Computed properties of MgSc2ZrN4 (I-42m)

This crystal was modelled from MgGa2SnN4 (I-42m) by replacing Ga by In, then replacing Sn by Zr, then replacing In by Sc.

Structure relaxed by r2SCAN in our DFT code. Relaxed separately: the hybrid HSE06 (our DFT code), PBEsol (our DFT code) and the machine-learned potential MACE-MPA-0.

Computing times, on virtual CPUs of a shared AMD EPYC server
Method | k-points | One run
r2SCAN (our DFT code) | 7×7×7 | 40 s on 1 CPU
PBEsol (our DFT code) | 7×7×7 | 21 s on 1 CPU
r2SCAN+D3(BJ)-ATM (our DFT code) | 7×7×7 | 25 s on 1 CPU
mBEEF (VASP) | 7×7×7 | not given
PBE0 (our DFT code) | 3×3×3 | 30 s on 1 CPU
HSE06 (our DFT code) | 3×3×3 | 28 s on 1 CPU
MACE-MPA-0 | n/a | under 1 s on 1 CPU
One run is the wall time to compute the 8-atom cell from scratch, at fixed geometry with those k-points, plus any analysis of its bands, orbitals and charges, which differs between methods. Semilocal runs correct the energies, forces and stresses of PBE0 (our DFT code) and HSE06 (our DFT code) for a coarse k-mesh, and a single run's time leaves them out.

The HSE06 k-mesh is coarse, which can put its gap about 0.05 eV off.

The crystal is tetragonal, I-42m (No. 121), with a = 4.861 Å, c = 9.742 Å. Its sites are N 8i (0.245, 0.245, 0.375); Mg 2a (0, 0, 0); Sc 4d (0, 1/2, 1/4); Zr 2b (0, 0, 1/2). Mg has 4 N at 2.14 Å; Zr has 4 N at 2.08 Å; Sc has 4 N at 2.11 Å.

Property | Method and value
Band gap (eV) | r2SCAN gives 2.79, HSE06 gives 3.55, PBEsol gives 2.32
Formation energy (eV/atom) | r2SCAN gives −1.642, HSE06 gives −1.524, PBEsol gives −1.492, MACE-MPA-0 gives −1.457
Volume per atom (Å³) | r2SCAN gives 14.39, HSE06 gives 14.32, PBEsol gives 14.19, MACE-MPA-0 gives 14.75
Mean static permittivity | r2SCAN gives 11.6, PBEsol gives 12.2
Bulk modulus (GPa) | HSE06 gives 142, PBEsol gives 138, MACE-MPA-0 gives 125
Harmonic-mean electron mass (m_e) | r2SCAN gives 1.530, HSE06 gives 1.502, PBEsol gives 1.489
Harmonic-mean hole mass (m_e) | r2SCAN gives 1.85, PBEsol gives 1.74
Long-wavelength refractive index | r2SCAN gives 2.43, PBEsol gives 2.56

In r2SCAN the gap is direct; the valence edge is mainly N p; the conduction edge is mainly Sc d and Zr d.

At 0 K, r2SCAN finds no imaginary vibration at the zone centre.